Relaxed structures: LaTiO2S

Hydrostatic pressure was applied to LaTiO2S. The atoms and the lattice relaxed at each pressure.

LaTiO2S (P4/mmm), at 4 GPa, relaxed in PBE (VASP):
{"group": "P4/mmm", "cell": {"a": 3.971, "c": 4.727}, "sites": [["La", "1a", 0, 0, 0], ["O", "2e", 0, 0.5, 0.5], ["S", "1c", 0.5, 0.5, 0], ["Ti", "1d", 0.5, 0.5, 0.5]]}

LaTiO2S (P4/mmm), at 8 GPa, relaxed in PBE (VASP):
{"group": "P4/mmm", "cell": {"a": 3.944, "c": 4.668}, "sites": [["La", "1a", 0, 0, 0], ["O", "2e", 0, 0.5, 0.5], ["S", "1c", 0.5, 0.5, 0], ["Ti", "1d", 0.5, 0.5, 0.5]]}

LaTiO2S (P4/mmm), at 12 GPa, relaxed in PBE (VASP):
{"group": "P4/mmm", "cell": {"a": 3.92, "c": 4.618}, "sites": [["La", "1a", 0, 0, 0], ["O", "2e", 0, 0.5, 0.5], ["S", "1c", 0.5, 0.5, 0], ["Ti", "1d", 0.5, 0.5, 0.5]]}
